Relaxed structures from a DFT study of Ge on Mg's site in MgF2 (P42/mnm)

They can include metastable forms and reference structures, such as a clean host or a free molecule. Learned potentials proposed many of the starting structures, and made any amorphous part.

A periodic cell (F52GeMg25, charge +2), relaxed in DD-RSH-CAM:
78
Lattice="9.2388 0 -3.0447 0 4.6194 -9.1341 4.6194 9.2388 0" pbc="T T T"
F 8.399 5.461 -10.861
Mg 6.827 7.031 -10.664
F 10.178 8.292 -10.674
F 10.165 12.952 -10.667
F 8.399 10.09 -10.642
Mg 11.494 11.502 -10.579
F 6.056 6.019 -9.171
F 10.623 5.994 -9.176
F 7.857 7.778 -9.169
F 12.471 12.48 -9.16
Mg 4.644 4.617 -9.139
F 1.26 5.875 -9.138
F 3.164 7.79 -9.145
Mg 9.284 9.168 -9.121
Mg 4.589 9.254 -9.138
F 6.043 10.649 -9.142
F 10.653 10.621 -9.087
F 7.848 12.43 -9.144
Ge 4.621 13.855 -9.133
Mg 9.239 4.615 -9.018
F 5.467 13.014 -7.819
F 5.527 3.719 -7.605
F 3.696 5.529 -7.647
F 8.324 5.506 -7.585
Mg 6.926 6.933 -7.606
Mg 2.377 6.967 -7.555
F 5.509 8.34 -7.646
F 10.168 8.3 -7.593
F 8.385 10.082 -7.615
F 3.702 10.17 -7.63
F 12.968 10.169 -7.632
Mg 7.043 11.447 -7.637
Mg 11.543 11.554 -7.582
F 3.179 3.232 -6.141
Mg 9.227 4.602 -6.054
Mg 4.6 4.65 -6.108
F 6.017 6.037 -6.093
F 10.639 6.006 -6.114
F 7.846 7.82 -6.085
F 3.224 7.851 -6.064
Mg 9.263 9.207 -6.071
Mg 4.636 9.255 -6.124
F 6.023 10.68 -6.141
F 7.841 3.177 -6.037
F 10.684 10.625 -6.037
Mg 2.32 2.303 -4.597
F 5.478 3.776 -4.564
F 3.695 5.557 -4.585
Mg 2.312 6.929 -4.567
Mg 6.938 6.925 -4.572
Mg 11.486 6.89 -4.623
F 5.54 8.352 -4.594
F 8.335 10.139 -4.573
Mg 6.819 2.41 -4.542
F 0.895 3.689 -4.545
F 10.16 3.687 -4.548
F 8.353 5.517 -4.532
F 10.167 8.328 -4.531
F 8.397 0.844 -4.358
Mg 4.624 9.241 -3.161
F 3.21 3.237 -3.092
Mg 4.579 4.69 -3.057
F 1.392 1.378 -3.018
F 6.015 1.428 -3.034
F 7.821 3.208 -3.037
Mg 9.273 4.604 -3.04
F 6.006 6.08 -3.009
F 10.698 6.067 -3.034
F 7.806 7.839 -3.007
F 3.239 7.863 -3.002
F 12.601 7.983 -3.041
Mg 9.22 9.24 -3.039
Mg 2.37 2.356 -1.6
F 3.698 0.906 -1.511
F 5.464 3.768 -1.536
F 3.685 5.565 -1.505
Mg 7.035 6.827 -1.514
F 5.464 8.399 -1.318

A periodic cell (F52GeMg25, charge +1, net moment 1 μB), relaxed in DD-RSH-CAM:
78
Lattice="9.2388 0 -3.0447 0 4.6194 -9.1341 4.6194 9.2388 0" pbc="T T T"
F 8.354 5.516 -10.662
Mg 6.884 6.984 -10.652
F 10.167 8.323 -10.661
F 10.153 12.955 -10.658
F 8.366 10.119 -10.647
Mg 11.515 11.52 -10.616
Ge 0.009 4.625 -9.133
Mg 4.637 4.628 -9.135
Mg 9.246 4.623 -9.05
F 1.402 6.013 -9.137
F 6.04 6.035 -9.145
F 10.648 6.023 -9.147
F 3.212 7.832 -9.138
F 7.845 7.818 -9.144
Mg 9.264 9.208 -9.125
Mg 4.617 9.258 -9.138
F 10.648 10.635 -9.111
F 6.03 10.673 -9.137
F 7.831 12.461 -9.139
F 12.46 12.466 -9.142
F 0.901 3.732 -7.62
F 5.526 3.724 -7.611
F 3.716 5.536 -7.625
F 8.335 5.522 -7.589
Mg 6.932 6.939 -7.605
Mg 2.362 6.967 -7.579
F 10.159 8.324 -7.603
F 5.528 8.351 -7.63
F 8.362 10.121 -7.614
F 3.715 10.161 -7.621
F 12.968 10.163 -7.633
Mg 6.995 11.507 -7.615
Mg 11.548 11.559 -7.602
F 3.214 3.224 -6.106
F 7.836 3.207 -6.072
Mg 4.619 4.64 -6.097
Mg 9.237 4.614 -6.066
F 6.029 6.037 -6.091
F 10.645 6.018 -6.103
F 7.847 7.833 -6.087
F 3.23 7.853 -6.075
Mg 9.256 9.23 -6.081
Mg 4.638 9.256 -6.112
F 10.662 10.646 -6.073
F 6.04 10.663 -6.107
Mg 2.328 2.311 -4.576
Mg 6.88 2.363 -4.563
F 5.513 3.749 -4.564
F 10.16 3.708 -4.557
F 3.717 5.546 -4.576
Mg 2.319 6.935 -4.567
Mg 6.944 6.931 -4.573
Mg 11.514 6.903 -4.599
F 5.541 8.348 -4.59
F 10.16 8.334 -4.553
F 8.349 10.146 -4.567
F 12.974 10.138 -4.561
F 0.908 3.707 -4.546
F 8.348 5.519 -4.548
F 3.227 3.235 -3.067
Mg 4.612 4.662 -3.053
Mg 4.63 9.246 -3.128
F 1.416 1.404 -3.036
F 6.045 1.409 -3.039
F 7.846 3.197 -3.041
Mg 9.258 4.613 -3.04
F 10.664 6.038 -3.04
F 6.031 6.052 -3.034
F 3.227 7.847 -3.031
F 7.836 7.835 -3.033
F 12.475 7.857 -3.041
Mg 9.239 9.242 -3.043
Mg 2.361 2.351 -1.562
F 3.723 0.916 -1.52
F 5.51 3.751 -1.531
F 3.709 5.547 -1.517
Mg 6.991 6.886 -1.526
F 5.521 8.355 -1.514

A periodic cell (F52GeMg25), relaxed in DD-RSH-CAM:
78
Lattice="9.2388 0 -3.0447 0 4.6194 -9.1341 4.6194 9.2388 0" pbc="T T T"
Mg 6.899 6.958 -10.625
F 10.157 8.338 -10.64
F 8.341 10.119 -10.647
Mg 11.499 11.505 -10.634
F 10.129 12.947 -10.638
F 8.272 5.581 -10.427
Ge 0.005 4.627 -9.133
Mg 4.613 4.64 -9.131
F 10.667 6.046 -9.127
F 5.985 6.064 -9.109
F 1.554 6.152 -9.136
F 3.273 7.891 -9.136
F 7.813 7.866 -9.112
Mg 9.242 9.22 -9.122
Mg 4.643 9.284 -9.14
F 10.628 10.632 -9.117
F 6.033 10.694 -9.136
F 12.434 12.446 -9.128
F 7.815 12.474 -9.135
Mg 9.243 4.624 -9.037
F 12.963 10.162 -7.661
F 5.515 3.728 -7.623
F 3.73 5.541 -7.596
F 8.332 5.536 -7.563
Mg 6.927 6.942 -7.603
Mg 2.374 6.987 -7.59
F 10.147 8.331 -7.605
F 5.54 8.366 -7.621
F 8.344 10.137 -7.615
F 3.719 10.154 -7.61
Mg 6.973 11.536 -7.585
Mg 11.54 11.557 -7.613
F 0.968 3.663 -7.387
F 3.266 3.199 -6.07
F 7.803 3.249 -6.106
Mg 4.634 4.629 -6.09
Mg 9.232 4.612 -6.066
F 6.033 6.033 -6.089
F 10.639 6.011 -6.104
F 7.844 7.837 -6.088
F 3.236 7.858 -6.072
Mg 9.242 9.241 -6.089
Mg 4.644 9.258 -6.113
F 6.072 10.621 -6.071
F 10.607 10.674 -6.111
F 12.896 10.201 -4.798
Mg 2.336 2.313 -4.565
Mg 6.9 2.334 -4.593
F 5.532 3.735 -4.563
F 10.158 3.717 -4.568
F 3.728 5.538 -4.573
F 8.337 5.504 -4.556
Mg 2.318 6.934 -4.567
Mg 6.949 6.928 -4.574
Mg 11.504 6.885 -4.587
F 5.544 8.335 -4.614
F 10.148 8.33 -4.582
F 8.359 10.142 -4.556
F 0.913 3.708 -4.517
F 3.248 3.239 -3.063
Mg 4.634 4.651 -3.056
F 6.064 6.005 -3.067
F 3.208 7.822 -3.052
F 7.888 7.809 -3.066
Mg 4.632 9.244 -3.141
F 1.442 1.422 -3.048
F 6.06 1.398 -3.042
F 7.846 3.172 -3.041
Mg 9.234 4.585 -3.038
F 10.605 5.981 -3.043
F 12.333 7.724 -3.042
Mg 9.263 9.231 -3.047
F 5.593 8.282 -1.744
Mg 6.975 6.911 -1.552
F 3.748 0.924 -1.54
Mg 2.38 2.367 -1.546
F 5.536 3.752 -1.532
F 3.721 5.535 -1.539

A periodic cell (F52GeMg25, charge -2), relaxed in HSE06:
78
Lattice="9.2388 0 -3.0447 0 4.6194 -9.1341 4.6194 9.2388 0" pbc="T T T"
Ge 9.224 4.618 -12.165
Mg 6.877 6.969 -10.639
F 10.159 8.309 -10.623
F 8.363 10.132 -10.643
Mg 11.535 11.499 -10.57
F 10.129 12.931 -10.649
F 8.203 5.66 -10.365
F 1.521 6.215 -9.2
F 3.249 7.903 -9.167
F 6.051 10.602 -9.151
Mg 4.604 4.613 -9.138
Mg 9.242 4.591 -9.142
F 10.671 6.009 -9.123
F 5.945 6.06 -9.114
F 7.779 7.924 -9.122
Mg 9.265 9.219 -9.121
Mg 4.607 9.281 -9.149
F 10.646 10.606 -9.078
F 7.857 12.426 -9.144
F 12.361 12.499 -9.068
F 12.993 10.122 -7.857
F 5.505 3.693 -7.676
F 5.502 8.262 -7.681
F 8.352 10.128 -7.667
F 3.718 5.502 -7.589
F 8.395 5.64 -7.625
Mg 2.341 6.912 -7.629
Mg 6.938 6.924 -7.63
F 10.142 8.319 -7.586
F 3.739 10.118 -7.594
Mg 6.952 11.511 -7.616
Mg 11.646 11.54 -7.489
F 5.668 12.374 -6.604
F 3.419 3.1 -6.073
F 7.518 3.678 -6.116
Mg 4.699 4.564 -6.1
F 6.026 6.035 -6.095
F 10.633 6.047 -6.073
F 3.231 7.801 -6.113
F 7.836 7.827 -6.083
Mg 4.694 9.146 -6.133
Mg 9.182 9.283 -6.077
F 6.32 10.203 -6.068
F 10.485 10.73 -6.098
Mg 9.163 4.705 -6.048
F 8.264 1.55 -5.596
Mg 2.228 2.322 -4.689
Mg 6.936 2.326 -4.554
F 10.121 3.742 -4.583
F 3.724 5.53 -4.596
Mg 2.314 6.926 -4.569
Mg 11.517 6.936 -4.555
F 5.469 8.22 -4.556
F 10.139 8.343 -4.582
F 5.523 3.718 -4.503
F 8.362 5.6 -4.497
Mg 6.925 6.936 -4.547
F 8.361 10.156 -4.513
F 0.851 3.715 -4.323
F 1.524 1.343 -3.119
F 3.214 3.253 -3.101
Mg 4.6 4.635 -3.06
F 6.078 5.941 -3.054
F 7.905 7.804 -3.057
F 3.187 7.852 -3.058
F 5.993 1.436 -3.027
F 7.808 3.259 -3.018
Mg 9.249 4.579 -3.028
F 10.611 5.95 -3.011
F 12.331 7.638 -2.986
Mg 9.253 9.245 -3.039
Mg 4.618 9.274 -3.044
F 5.635 8.209 -1.799
Mg 2.322 2.357 -1.611
F 3.702 5.547 -1.558
F 3.731 0.926 -1.526
F 5.494 3.734 -1.531
Mg 6.969 6.899 -1.533

A periodic cell (F52GeMg25, charge -1, net moment 1 μB), relaxed in HSE06:
78
Lattice="9.2388 0 -3.0447 0 4.6194 -9.1341 4.6194 9.2388 0" pbc="T T T"
Mg 6.919 6.923 -10.649
F 10.154 8.327 -10.631
F 8.324 10.132 -10.644
Mg 11.517 11.513 -10.615
F 10.13 12.938 -10.64
F 8.279 5.583 -10.36
Mg 4.635 9.274 -9.153
Ge 0.009 4.61 -9.11
Mg 4.598 4.632 -9.134
F 10.652 6.045 -9.107
F 5.964 6.056 -9.117
F 1.533 6.163 -9.146
F 3.262 7.888 -9.144
F 7.803 7.875 -9.121
Mg 9.234 9.218 -9.127
F 6.032 10.65 -9.139
F 10.613 10.62 -9.116
F 7.838 12.457 -9.133
F 12.395 12.47 -9.098
Mg 9.238 4.609 -9.011
F 12.96 10.165 -7.753
F 5.509 3.725 -7.648
F 3.714 5.53 -7.586
F 8.347 5.582 -7.552
Mg 6.925 6.932 -7.615
Mg 2.346 6.954 -7.594
F 5.531 8.324 -7.647
F 10.149 8.33 -7.598
F 3.717 10.144 -7.614
F 8.321 10.115 -7.639
Mg 6.966 11.524 -7.59
Mg 11.539 11.547 -7.591
F 1.047 3.491 -7.013
F 7.698 3.393 -6.128
Mg 4.646 4.604 -6.092
F 6.026 6.02 -6.093
F 10.626 6.013 -6.09
F 3.237 7.844 -6.088
F 7.838 7.837 -6.086
Mg 4.654 9.228 -6.138
Mg 9.216 9.254 -6.086
F 6.165 10.465 -6.052
F 10.5 10.727 -6.132
F 3.366 3.129 -6.046
Mg 9.209 4.63 -6.042
F 12.821 10.37 -5.171
Mg 2.323 2.311 -4.59
Mg 6.897 2.333 -4.589
F 10.145 3.713 -4.565
F 3.715 5.528 -4.58
Mg 2.312 6.929 -4.567
Mg 6.939 6.925 -4.564
Mg 11.515 6.902 -4.584
F 5.517 8.274 -4.63
F 10.149 8.328 -4.592
F 5.542 3.743 -4.539
F 8.332 5.533 -4.532
F 8.353 10.133 -4.531
F 0.902 3.693 -4.427
Mg 4.627 9.248 -3.173
F 1.468 1.387 -3.08
F 3.25 3.238 -3.063
Mg 4.628 4.639 -3.052
F 6.06 5.983 -3.057
F 3.21 7.814 -3.069
F 7.897 7.802 -3.061
F 6.025 1.4 -3.046
F 7.831 3.207 -3.039
Mg 9.227 4.583 -3.025
F 10.6 5.969 -3.033
F 12.328 7.695 -3.032
Mg 9.265 9.225 -3.044
F 5.579 8.278 -1.815
Mg 2.346 2.345 -1.563
F 3.732 0.92 -1.538
F 5.538 3.726 -1.534
F 3.709 5.531 -1.547
Mg 6.942 6.936 -1.529

A periodic cell (F52GeMg25, charge -2), relaxed in DD-RSH-CAM:
78
Lattice="9.2388 0 -3.0447 0 4.6194 -9.1341 4.6194 9.2388 0" pbc="T T T"
Mg 6.883 6.958 -10.641
F 10.145 8.32 -10.62
F 8.35 10.121 -10.642
Mg 11.528 11.49 -10.58
F 10.127 12.945 -10.647
F 8.191 5.647 -10.328
F 1.556 6.24 -9.187
F 3.27 7.908 -9.164
Mg 4.625 9.28 -9.15
Mg 4.605 4.615 -9.135
Mg 9.245 4.594 -9.114
F 10.671 6.033 -9.118
F 5.943 6.074 -9.111
F 7.779 7.908 -9.117
Mg 9.248 9.221 -9.121
F 6.061 10.613 -9.146
F 10.631 10.614 -9.094
F 7.866 12.412 -9.139
F 12.377 12.454 -9.07
F 12.978 10.095 -7.861
F 5.507 3.717 -7.669
F 5.517 8.284 -7.67
F 8.342 10.111 -7.654
F 3.722 5.501 -7.589
F 8.38 5.62 -7.606
Mg 2.347 6.928 -7.621
Mg 6.937 6.925 -7.628
F 10.137 8.329 -7.593
F 3.744 10.109 -7.604
Mg 6.965 11.506 -7.597
Mg 11.627 11.53 -7.508
F 1.116 3.21 -6.597
F 3.436 3.092 -6.054
F 7.563 3.62 -6.136
Mg 4.688 4.574 -6.099
F 6.033 6.036 -6.097
F 10.627 6.057 -6.072
F 3.237 7.793 -6.112
F 7.83 7.823 -6.082
Mg 4.689 9.156 -6.139
Mg 9.189 9.273 -6.077
F 10.463 10.74 -6.114
Mg 9.169 4.697 -6.044
F 6.282 10.257 -6.049
F 12.809 10.699 -5.595
Mg 2.246 2.331 -4.669
Mg 6.919 2.335 -4.573
F 10.114 3.749 -4.575
F 3.729 5.521 -4.587
Mg 2.313 6.927 -4.569
Mg 6.927 6.933 -4.55
Mg 11.512 6.922 -4.562
F 5.485 8.239 -4.576
F 10.138 8.347 -4.584
F 5.533 3.739 -4.517
F 8.347 5.576 -4.509
F 8.358 10.131 -4.517
F 0.874 3.746 -4.319
F 1.505 1.392 -3.115
F 3.232 3.244 -3.083
Mg 4.617 4.633 -3.058
F 6.079 5.956 -3.059
F 3.187 7.828 -3.063
F 7.909 7.789 -3.062
Mg 4.62 9.266 -3.075
Ge 9.206 0.013 -3.044
F 5.984 1.451 -3.032
F 7.798 3.25 -3.023
Mg 9.233 4.579 -3.026
F 10.591 5.946 -3.014
F 12.296 7.615 -2.996
Mg 9.253 9.242 -3.041
F 5.649 8.22 -1.839
Mg 2.329 2.363 -1.599
F 3.716 5.538 -1.559
F 3.733 0.91 -1.527
F 5.51 3.744 -1.531
Mg 6.966 6.909 -1.532

A periodic cell (F52GeMg25, charge -1, net moment 1 μB), relaxed in DD-RSH-CAM:
78
Lattice="9.2388 0 -3.0447 0 4.6194 -9.1341 4.6194 9.2388 0" pbc="T T T"
Mg 6.923 6.918 -10.646
F 10.146 8.335 -10.631
F 8.321 10.122 -10.646
Mg 11.508 11.503 -10.623
F 10.123 12.944 -10.64
F 8.28 5.568 -10.351
Mg 4.644 9.275 -9.152
Mg 4.599 4.632 -9.133
F 5.973 6.06 -9.115
F 10.665 6.059 -9.103
F 1.56 6.178 -9.14
F 3.275 7.896 -9.143
F 7.802 7.864 -9.118
Mg 9.227 9.219 -9.126
F 10.608 10.624 -9.125
F 6.035 10.659 -9.136
F 12.394 12.444 -9.102
F 7.833 12.452 -9.131
Mg 9.242 4.607 -8.998
F 12.963 10.146 -7.76
F 5.503 3.735 -7.646
F 3.723 5.529 -7.587
Mg 6.925 6.931 -7.613
Mg 2.356 6.964 -7.593
F 5.537 8.337 -7.641
F 10.139 8.336 -7.602
F 3.726 10.137 -7.615
F 8.322 10.108 -7.633
Mg 6.972 11.522 -7.571
Mg 11.536 11.544 -7.598
F 8.343 5.568 -7.549
F 1.08 3.502 -6.971
F 7.702 3.377 -6.138
Mg 4.645 4.606 -6.092
F 6.029 6.028 -6.092
F 10.623 6.021 -6.085
F 3.24 7.837 -6.092
F 7.834 7.829 -6.086
Mg 4.66 9.229 -6.137
Mg 9.219 9.251 -6.086
F 10.493 10.732 -6.146
F 3.369 3.126 -6.031
Mg 9.203 4.628 -6.041
F 6.161 10.481 -6.039
F 12.783 10.357 -5.205
Mg 2.327 2.313 -4.579
Mg 6.891 2.335 -4.607
F 10.137 3.721 -4.564
F 3.724 5.521 -4.577
Mg 2.312 6.929 -4.567
Mg 6.937 6.927 -4.564
Mg 11.508 6.895 -4.586
F 5.52 8.29 -4.628
F 10.14 8.329 -4.591
F 5.541 3.749 -4.545
F 8.326 5.521 -4.537
F 8.359 10.122 -4.532
F 0.901 3.711 -4.417
Mg 4.62 9.251 -3.175
F 1.469 1.413 -3.076
F 3.256 3.233 -3.052
Mg 4.636 4.639 -3.052
F 6.062 5.992 -3.061
F 3.197 7.798 -3.076
F 7.892 7.796 -3.064
Ge 13.854 9.244 -3.055
F 6.029 1.405 -3.046
F 7.827 3.199 -3.042
Mg 9.22 4.582 -3.027
F 10.589 5.962 -3.036
F 12.302 7.682 -3.036
Mg 9.264 9.225 -3.044
F 5.585 8.285 -1.83
Mg 2.353 2.353 -1.555
F 3.74 0.913 -1.537
F 5.543 3.734 -1.532
F 3.718 5.524 -1.547
Mg 6.941 6.938 -1.533

A periodic cell (F52GeMg25, charge -1, atomic moments summing to 0.5 μB), relaxed in r2SCAN:
78
Lattice="9.2388 0 -3.0447 0 4.6194 -9.1341 4.6194 9.2388 0" pbc="T T T"
Ge 9.232 4.633 -12.171
Mg 6.872 6.928 -10.62
F 10.157 8.324 -10.639
F 8.329 10.112 -10.638
Mg 11.493 11.521 -10.608
F 10.134 12.955 -10.603
F 7.96 5.51 -10.073
F 1.612 6.101 -9.165
Mg 4.641 9.274 -9.151
F 6.03 10.664 -9.151
Mg 4.579 4.656 -9.127
F 10.612 6.063 -9.111
F 5.794 6.177 -9.064
F 3.273 7.88 -9.141
F 7.779 7.902 -9.099
Mg 9.219 9.211 -9.12
F 10.591 10.619 -9.11
F 12.487 12.354 -9.08
F 7.855 12.453 -9.132
Mg 9.209 4.621 -9.012
F 12.906 10.116 -7.671
F 5.54 3.737 -7.631
F 3.681 5.508 -7.561
Mg 6.903 6.928 -7.612
Mg 2.338 6.953 -7.597
F 10.156 8.34 -7.6
F 5.54 8.381 -7.615
F 3.686 10.145 -7.631
F 8.313 10.144 -7.615
Mg 11.527 11.535 -7.596
Mg 6.935 11.562 -7.613
F 8.305 5.534 -7.485
F 0.992 3.694 -7.303
F 3.3 3.169 -6.076
F 7.814 3.23 -6.095
Mg 4.641 4.611 -6.088
F 6.01 6.022 -6.081
F 10.628 6.011 -6.089
F 3.233 7.843 -6.09
F 7.85 7.831 -6.1
Mg 9.217 9.245 -6.093
Mg 4.617 9.264 -6.132
F 6.044 10.627 -6.085
F 10.559 10.686 -6.105
Mg 9.243 4.592 -6.048
F 12.867 10.163 -4.88
F 5.556 8.322 -4.695
Mg 2.332 2.318 -4.585
Mg 6.922 2.295 -4.568
F 5.545 3.711 -4.568
F 3.703 5.515 -4.58
F 8.322 5.475 -4.564
Mg 2.31 6.927 -4.568
Mg 6.956 6.925 -4.57
Mg 11.523 6.903 -4.582
F 10.176 8.345 -4.619
F 0.952 3.737 -4.509
F 10.172 3.708 -4.55
F 8.32 10.118 -4.549
Mg 4.649 9.232 -3.169
F 1.377 1.494 -3.097
F 3.268 3.236 -3.072
Mg 4.642 4.645 -3.06
F 6.087 5.947 -3.085
F 8.058 7.682 -3.115
F 3.245 7.793 -3.07
Mg 9.28 9.199 -3.054
F 6.003 1.403 -3.049
F 7.826 3.194 -3.03
Mg 9.22 4.581 -3.029
F 10.588 5.976 -3.038
F 12.25 7.757 -3.016
F 5.878 8.326 -2.101
F 3.724 0.899 -1.579
Mg 2.37 2.337 -1.572
Mg 6.987 6.922 -1.561
F 5.532 3.742 -1.542
F 3.705 5.532 -1.541
